Relaxed structures: Sr2Ca2Mg2P2BiSb

In Sr2Ca2Mg2P2BiSb, every Mg atom was replaced by Zn, Cd or Pb. Each began in the structure of Sr2Ca2Mg2P2BiSb, and the atoms and the lattice relaxed within its symmetry.

Sr2Ca2Mg2P2BiSb (Cm), relaxed in rMS-RPBEl (VASP):
{"group": "Cm", "cell": {"a": 17.033, "b": 4.489, "c": 7.861, "beta": 90.29}, "sites": [["Bi", "2a", 0.0709, 0.5, 0.0847], ["Ca", "2a", 0.0358, 0, 0.3796], ["Ca", "2a", 0.462, 0.5, 0.8753], ["Mg", "2a", 0.0961, 0.5, 0.704], ["Mg", "2a", 0.4033, 0, 0.2079], ["P", "2a", 0.1649, 0, 0.6195], ["P", "2a", 0.3354, 0.5, 0.1206], ["Sb", "2a", 0.4308, 0, 0.5816], ["Sr", "2a", 0.2192, 0, 0.9934], ["Sr", "2a", 0.2817, 0.5, 0.4945]]}

Sr2Ca2Mg2P2BiSb (Cm), relaxed in r2SCAN+SOC (our DFT code):
{"group": "Cm", "cell": {"a": 16.85, "b": 4.443, "c": 7.745, "beta": 90.23}, "sites": [["Bi", "2a", 0.0705, 0.5, 0.0844], ["Ca", "2a", 0.0362, 0, 0.3781], ["Ca", "2a", 0.4617, 0.5, 0.8749], ["Mg", "2a", 0.0959, 0.5, 0.7039], ["Mg", "2a", 0.4033, 0, 0.2083], ["P", "2a", 0.1647, 0, 0.618], ["P", "2a", 0.3355, 0.5, 0.1195], ["Sb", "2a", 0.4311, 0, 0.5819], ["Sr", "2a", 0.2187, 0, 0.9953], ["Sr", "2a", 0.2823, 0.5, 0.497]]}

Sr2Ca2Mg2P2BiSb (Cm), relaxed in CAM-B3LYP+SOC (our DFT code):
{"group": "Cm", "cell": {"a": 16.994, "b": 4.411, "c": 7.765, "beta": 90.21}, "sites": [["Bi", "2a", 0.4333, 0, 0.9204], ["Ca", "2a", 0.0413, 0, 0.125], ["Ca", "2a", 0.4605, 0.5, 0.6219], ["Mg", "2a", 0.0977, 0.5, 0.7923], ["Mg", "2a", 0.4028, 0, 0.2964], ["P", "2a", 0.1666, 0, 0.8802], ["P", "2a", 0.3332, 0.5, 0.3814], ["Sb", "2a", 0.0653, 0.5, 0.4225], ["Sr", "2a", 0.2148, 0, 0.499], ["Sr", "2a", 0.2844, 0.5, 0.9998]]}

Sr2Ca2Zn2P2BiSb (Cm), relaxed in PBEsol (our DFT code):
{"group": "Cm", "cell": {"a": 15.942, "b": 4.313, "c": 7.537, "beta": 90.37}, "sites": [["Bi", "2a", 0.0816, 0.5, 0.0928], ["Ca", "2a", 0.0249, 0, 0.3748], ["Ca", "2a", 0.4727, 0.5, 0.8716], ["P", "2a", 0.1535, 0, 0.6244], ["P", "2a", 0.3466, 0.5, 0.1264], ["Sb", "2a", 0.4208, 0, 0.5892], ["Sr", "2a", 0.2325, 0, 0.9797], ["Sr", "2a", 0.269, 0.5, 0.4821], ["Zn", "2a", 0.0884, 0.5, 0.7065], ["Zn", "2a", 0.41, 0, 0.2139]]}

Sr2Ca2Zn2P2BiSb (Cm), relaxed in r2SCAN (our DFT code):
{"group": "Cm", "cell": {"a": 16.217, "b": 4.348, "c": 7.636, "beta": 90.44}, "sites": [["Bi", "2a", 0.0785, 0.5, 0.0894], ["Ca", "2a", 0.0268, 0, 0.3739], ["Ca", "2a", 0.471, 0.5, 0.8711], ["P", "2a", 0.1545, 0, 0.6248], ["P", "2a", 0.3458, 0.5, 0.1263], ["Sb", "2a", 0.4238, 0, 0.5857], ["Sr", "2a", 0.2292, 0, 0.9849], ["Sr", "2a", 0.2719, 0.5, 0.4863], ["Zn", "2a", 0.0892, 0.5, 0.7059], ["Zn", "2a", 0.4094, 0, 0.2129]]}

Sr2Ca2Zn2P2BiSb (Cm), relaxed in r2SCAN+SOC (our DFT code):
{"group": "Cm", "cell": {"a": 16.215, "b": 4.343, "c": 7.639, "beta": 90.46}, "sites": [["Bi", "2a", 0.4211, 0, 0.9099], ["Ca", "2a", 0.0287, 0, 0.1287], ["Ca", "2a", 0.4735, 0.5, 0.6262], ["P", "2a", 0.154, 0, 0.8736], ["P", "2a", 0.3457, 0.5, 0.3754], ["Sb", "2a", 0.0763, 0.5, 0.4138], ["Sr", "2a", 0.2282, 0, 0.514], ["Sr", "2a", 0.2707, 0.5, 0.0157], ["Zn", "2a", 0.091, 0.5, 0.7865], ["Zn", "2a", 0.4108, 0, 0.2948]]}

Sr2Ca2Zn2P2BiSb (Cm), relaxed in CAM-B3LYP+SOC (our DFT code):
{"group": "Cm", "cell": {"a": 16.509, "b": 4.325, "c": 7.669, "beta": 90.5}, "sites": [["Bi", "2a", 0.4278, 0, 0.9169], ["Ca", "2a", 0.0343, 0, 0.1277], ["Ca", "2a", 0.4679, 0.5, 0.6253], ["P", "2a", 0.1592, 0, 0.8758], ["P", "2a", 0.3403, 0.5, 0.3771], ["Sb", "2a", 0.07, 0.5, 0.4204], ["Sr", "2a", 0.2212, 0, 0.5045], ["Sr", "2a", 0.2782, 0.5, 0.005], ["Zn", "2a", 0.0934, 0.5, 0.7897], ["Zn", "2a", 0.4077, 0, 0.2965]]}

Sr2Ca2Zn2P2BiSb (Cm), relaxed in optB88-vdW (CP2K):
{"group": "Cm", "cell": {"a": 16.223, "b": 4.406, "c": 7.646, "beta": 90.49}, "sites": [["Bi", "2a", 0.0833, 0.5, 0.0994], ["Ca", "2a", 0.0232, 0, 0.3793], ["Ca", "2a", 0.4731, 0.5, 0.874], ["P", "2a", 0.1549, 0, 0.6195], ["P", "2a", 0.3451, 0.5, 0.1212], ["Sb", "2a", 0.4193, 0, 0.5945], ["Sr", "2a", 0.2327, 0, 0.9749], ["Sr", "2a", 0.2688, 0.5, 0.4778], ["Zn", "2a", 0.0901, 0.5, 0.7092], ["Zn", "2a", 0.4094, 0, 0.2113]]}

Sr2Ca2Cd2P2BiSb (Cm), relaxed in PBEsol (our DFT code):
{"group": "Cm", "cell": {"a": 16.47, "b": 4.435, "c": 7.6, "beta": 90.41}, "sites": [["Bi", "2a", 0.0792, 0.5, 0.0993], ["Ca", "2a", 0.0307, 0, 0.3843], ["Ca", "2a", 0.4662, 0.5, 0.8803], ["Cd", "2a", 0.0936, 0.5, 0.7071], ["Cd", "2a", 0.4057, 0, 0.2107], ["P", "2a", 0.166, 0, 0.6082], ["P", "2a", 0.3338, 0.5, 0.1104], ["Sb", "2a", 0.4235, 0, 0.5947], ["Sr", "2a", 0.2245, 0, 0.9815], ["Sr", "2a", 0.2768, 0.5, 0.4847]]}

Sr2Ca2Cd2P2BiSb (Cm), relaxed in r2SCAN (our DFT code):
{"group": "Cm", "cell": {"a": 16.809, "b": 4.471, "c": 7.704, "beta": 90.39}, "sites": [["Bi", "2a", 0.075, 0.5, 0.0942], ["Ca", "2a", 0.0336, 0, 0.3836], ["Ca", "2a", 0.4637, 0.5, 0.88], ["Cd", "2a", 0.0948, 0.5, 0.7062], ["Cd", "2a", 0.4046, 0, 0.2098], ["P", "2a", 0.1674, 0, 0.6093], ["P", "2a", 0.3326, 0.5, 0.1108], ["Sb", "2a", 0.4273, 0, 0.5901], ["Sr", "2a", 0.221, 0, 0.9875], ["Sr", "2a", 0.28, 0.5, 0.4897]]}

Sr2Ca2Cd2P2BiSb (Cm), relaxed in r2SCAN+SOC (our DFT code):
{"group": "Cm", "cell": {"a": 16.813, "b": 4.466, "c": 7.704, "beta": 90.42}, "sites": [["Bi", "2a", 0.0753, 0.5, 0.0947], ["Ca", "2a", 0.0335, 0, 0.3836], ["Ca", "2a", 0.4637, 0.5, 0.8801], ["Cd", "2a", 0.0948, 0.5, 0.7061], ["Cd", "2a", 0.4045, 0, 0.2098], ["P", "2a", 0.1674, 0, 0.6091], ["P", "2a", 0.3325, 0.5, 0.1106], ["Sb", "2a", 0.4273, 0, 0.5902], ["Sr", "2a", 0.221, 0, 0.9873], ["Sr", "2a", 0.28, 0.5, 0.4896]]}

Sr2Ca2Cd2P2BiSb (Cm), relaxed in CAM-B3LYP+SOC (our DFT code):
{"group": "Cm", "cell": {"a": 17.02, "b": 4.445, "c": 7.736, "beta": 90.36}, "sites": [["Bi", "2a", 0.0704, 0.5, 0.0887], ["Ca", "2a", 0.0379, 0, 0.3835], ["Ca", "2a", 0.4598, 0.5, 0.8801], ["Cd", "2a", 0.0965, 0.5, 0.7054], ["Cd", "2a", 0.4029, 0, 0.2091], ["P", "2a", 0.17, 0, 0.6101], ["P", "2a", 0.33, 0.5, 0.1111], ["Sb", "2a", 0.4317, 0, 0.5849], ["Sr", "2a", 0.2169, 0, 0.9935], ["Sr", "2a", 0.2839, 0.5, 0.4949]]}

Sr2Ca2Cd2P2BiSb (Cm), relaxed in optB88-vdW (CP2K):
{"group": "Cm", "cell": {"a": 16.83, "b": 4.521, "c": 7.722, "beta": 90.48}, "sites": [["Bi", "2a", 0.4204, 0, 0.8969], ["Ca", "2a", 0.0358, 0, 0.1173], ["Ca", "2a", 0.4681, 0.5, 0.6115], ["Cd", "2a", 0.0943, 0.5, 0.7897], ["Cd", "2a", 0.4058, 0, 0.2911], ["P", "2a", 0.1683, 0, 0.8939], ["P", "2a", 0.3319, 0.5, 0.3959], ["Sb", "2a", 0.0768, 0.5, 0.4022], ["Sr", "2a", 0.2229, 0, 0.5186], ["Sr", "2a", 0.2758, 0.5, 0.0217]]}

Sr2Ca2Pb2P2BiSb (Cm), relaxed in PBEsol (our DFT code):
{"group": "Cm", "cell": {"a": 16.841, "b": 4.538, "c": 8.231, "beta": 90.16}, "sites": [["Bi", "2a", 0.4417, 0, 0.8876], ["Ca", "2a", 0.0468, 0, 0.1049], ["Ca", "2a", 0.456, 0.5, 0.5967], ["P", "2a", 0.1865, 0, 0.921], ["P", "2a", 0.3136, 0.5, 0.4201], ["Pb", "2a", 0.1143, 0.5, 0.7751], ["Pb", "2a", 0.3865, 0, 0.2761], ["Sb", "2a", 0.0559, 0.5, 0.3888], ["Sr", "2a", 0.2117, 0, 0.5326], ["Sr", "2a", 0.2869, 0.5, 0.0359]]}

Sr2Ca2Pb2P2BiSb (Cm), relaxed in r2SCAN (our DFT code):
{"group": "Cm", "cell": {"a": 17.162, "b": 4.521, "c": 8.426, "beta": 90.06}, "sites": [["Bi", "2a", 0.0536, 0.5, 0.1109], ["Ca", "2a", 0.0462, 0, 0.4021], ["Ca", "2a", 0.4516, 0.5, 0.8943], ["P", "2a", 0.187, 0, 0.5789], ["P", "2a", 0.3128, 0.5, 0.0767], ["Pb", "2a", 0.1142, 0.5, 0.7227], ["Pb", "2a", 0.3845, 0, 0.2227], ["Sb", "2a", 0.4484, 0, 0.6105], ["Sr", "2a", 0.2087, 0, 0.9692], ["Sr", "2a", 0.2929, 0.5, 0.4732]]}

Sr2Ca2Pb2P2BiSb (Cm), relaxed in rMS-RPBEl (VASP):
{"group": "Cm", "cell": {"a": 17.372, "b": 4.63, "c": 8.391, "beta": 90.12}, "sites": [["Bi", "2a", 0.0565, 0.5, 0.1068], ["Ca", "2a", 0.0456, 0, 0.4022], ["Ca", "2a", 0.4517, 0.5, 0.8941], ["P", "2a", 0.1855, 0, 0.5853], ["P", "2a", 0.3145, 0.5, 0.0844], ["Pb", "2a", 0.1112, 0.5, 0.7241], ["Pb", "2a", 0.3883, 0, 0.225], ["Sb", "2a", 0.446, 0, 0.6059], ["Sr", "2a", 0.2142, 0, 0.966], ["Sr", "2a", 0.2866, 0.5, 0.4673]]}

Sr2Ca2Pb2P2BiSb (Cm), relaxed in r2SCAN+SOC (our DFT code):
{"group": "Cm", "cell": {"a": 17.097, "b": 4.505, "c": 8.468, "beta": 90.04}, "sites": [["Bi", "2a", 0.0549, 0.5, 0.8842], ["Ca", "2a", 0.045, 0, 0.5936], ["Ca", "2a", 0.4521, 0.5, 0.1034], ["P", "2a", 0.1867, 0, 0.4224], ["P", "2a", 0.3124, 0.5, 0.9245], ["Pb", "2a", 0.1141, 0.5, 0.2769], ["Pb", "2a", 0.3845, 0, 0.7779], ["Sb", "2a", 0.4481, 0, 0.3853], ["Sr", "2a", 0.2104, 0, 0.0382], ["Sr", "2a", 0.2919, 0.5, 0.5324]]}

Sr2Ca2Pb2P2BiSb (Cm), relaxed in CAM-B3LYP+SOC (our DFT code) (doubtful: it relaxed to a cell whose proportions differ from the given one's by over 8%):
{"group": "Cm", "cell": {"a": 17.25, "b": 4.247, "c": 9.028, "beta": 90.08}, "sites": [["Bi", "2a", 0.4594, 0, 0.1209], ["Ca", "2a", 0.0453, 0, 0.8954], ["Ca", "2a", 0.4552, 0.5, 0.4028], ["P", "2a", 0.1892, 0, 0.0369], ["P", "2a", 0.3114, 0.5, 0.5486], ["Pb", "2a", 0.1304, 0.5, 0.2042], ["Pb", "2a", 0.3728, 0, 0.7089], ["Sb", "2a", 0.0389, 0.5, 0.62], ["Sr", "2a", 0.1851, 0, 0.5188], ["Sr", "2a", 0.3121, 0.5, 0.0048]]}

Sr2Ca2Pb2P2BiSb (Cm), relaxed in optB88-vdW (CP2K):
{"group": "Cm", "cell": {"a": 17.305, "b": 4.625, "c": 8.389, "beta": 90.08}, "sites": [["Bi", "2a", 0.0593, 0.5, 0.1182], ["Ca", "2a", 0.0459, 0, 0.407], ["Ca", "2a", 0.4509, 0.5, 0.8959], ["P", "2a", 0.1879, 0, 0.576], ["P", "2a", 0.312, 0.5, 0.0743], ["Pb", "2a", 0.1128, 0.5, 0.725], ["Pb", "2a", 0.3866, 0, 0.225], ["Sb", "2a", 0.4434, 0, 0.6168], ["Sr", "2a", 0.2148, 0, 0.9602], ["Sr", "2a", 0.2864, 0.5, 0.4628]]}

Sr2Ca2Cd2P2BiSb (Cm), held on the lattice of Sr2Ca2Mg2P2BiSb, relaxed in HSE06 (our DFT code):
{"group": "Cm", "cell": {"a": 16.855, "b": 4.438, "c": 7.753, "beta": 90.27}, "sites": [["Bi", "2a", 0.0737, 0.5, 0.0919], ["Ca", "2a", 0.0356, 0, 0.384], ["Ca", "2a", 0.4619, 0.5, 0.8802], ["Cd", "2a", 0.0953, 0.5, 0.7063], ["Cd", "2a", 0.404, 0, 0.21], ["P", "2a", 0.1686, 0, 0.6107], ["P", "2a", 0.3313, 0.5, 0.1123], ["Sb", "2a", 0.4284, 0, 0.5882], ["Sr", "2a", 0.2203, 0, 0.9877], ["Sr", "2a", 0.2808, 0.5, 0.4899]]}

Sr2Ca2Cd2P2BiSb (Cm), held on the lattice of Sr2Ca2Mg2P2BiSb, relaxed in PBEsol (our DFT code):
{"group": "Cm", "cell": {"a": 16.627, "b": 4.421, "c": 7.648, "beta": 90.33}, "sites": [["Bi", "2a", 0.4229, 0, 0.9036], ["Ca", "2a", 0.0353, 0, 0.1194], ["Ca", "2a", 0.4676, 0.5, 0.6154], ["Cd", "2a", 0.0948, 0.5, 0.7895], ["Cd", "2a", 0.4059, 0, 0.2934], ["P", "2a", 0.1671, 0, 0.889], ["P", "2a", 0.3331, 0.5, 0.3911], ["Sb", "2a", 0.0746, 0.5, 0.4078], ["Sr", "2a", 0.2217, 0, 0.5132], ["Sr", "2a", 0.277, 0.5, 0.0163]]}

Sr2Ca2Cd2P2BiSb (Cm), held on the lattice of Sr2Ca2Mg2P2BiSb, relaxed in r2SCAN (our DFT code):
{"group": "Cm", "cell": {"a": 16.876, "b": 4.443, "c": 7.745, "beta": 90.3}, "sites": [["Bi", "2a", 0.074, 0.5, 0.0926], ["Ca", "2a", 0.0348, 0, 0.3839], ["Ca", "2a", 0.4627, 0.5, 0.8802], ["Cd", "2a", 0.0949, 0.5, 0.7064], ["Cd", "2a", 0.4044, 0, 0.2102], ["P", "2a", 0.168, 0, 0.6098], ["P", "2a", 0.332, 0.5, 0.1114], ["Sb", "2a", 0.4282, 0, 0.5889], ["Sr", "2a", 0.2205, 0, 0.9877], ["Sr", "2a", 0.2806, 0.5, 0.49]]}

Sr2Ca2Cd2P2BiSb (Cm), held on the lattice of Sr2Ca2Mg2P2BiSb, relaxed in r2SCAN+SOC (our DFT code):
{"group": "Cm", "cell": {"a": 16.875, "b": 4.44, "c": 7.744, "beta": 90.32}, "sites": [["Bi", "2a", 0.4257, 0, 0.9068], ["Ca", "2a", 0.0373, 0, 0.1197], ["Ca", "2a", 0.4654, 0.5, 0.616], ["Cd", "2a", 0.0957, 0.5, 0.7898], ["Cd", "2a", 0.4051, 0, 0.2937], ["P", "2a", 0.168, 0, 0.8888], ["P", "2a", 0.3321, 0.5, 0.3905], ["Sb", "2a", 0.0719, 0.5, 0.4109], ["Sr", "2a", 0.2194, 0, 0.5101], ["Sr", "2a", 0.2795, 0.5, 0.0126]]}

Sr2Ca2Cd2P2BiSb (Cm), held on the lattice of Sr2Ca2Mg2P2BiSb, relaxed in CAM-B3LYP+SOC (our DFT code):
{"group": "Cm", "cell": {"a": 16.992, "b": 4.41, "c": 7.767, "beta": 90.26}, "sites": [["Bi", "2a", 0.0704, 0.5, 0.0882], ["Ca", "2a", 0.0385, 0, 0.3836], ["Ca", "2a", 0.4593, 0.5, 0.8801], ["Cd", "2a", 0.0963, 0.5, 0.7059], ["Cd", "2a", 0.403, 0, 0.2097], ["P", "2a", 0.1702, 0, 0.6106], ["P", "2a", 0.3298, 0.5, 0.1118], ["Sb", "2a", 0.4317, 0, 0.5846], ["Sr", "2a", 0.217, 0, 0.9925], ["Sr", "2a", 0.2838, 0.5, 0.4942]]}

Sr2Ca2Cd2P2BiSb (Cm), held on the lattice of Sr2Ca2Mg2P2BiSb, relaxed in optB88-vdW (CP2K):
{"group": "Cm", "cell": {"a": 17.054, "b": 4.46, "c": 7.75, "beta": 90.45}, "sites": [["Bi", "2a", 0.0764, 0.5, 0.0994], ["Ca", "2a", 0.0344, 0, 0.3893], ["Ca", "2a", 0.4619, 0.5, 0.8832], ["Cd", "2a", 0.0954, 0.5, 0.7082], ["Cd", "2a", 0.4045, 0, 0.2096], ["P", "2a", 0.17, 0, 0.6041], ["P", "2a", 0.3299, 0.5, 0.1057], ["Sb", "2a", 0.4261, 0, 0.5946], ["Sr", "2a", 0.2216, 0, 0.9823], ["Sr", "2a", 0.2798, 0.5, 0.4849]]}
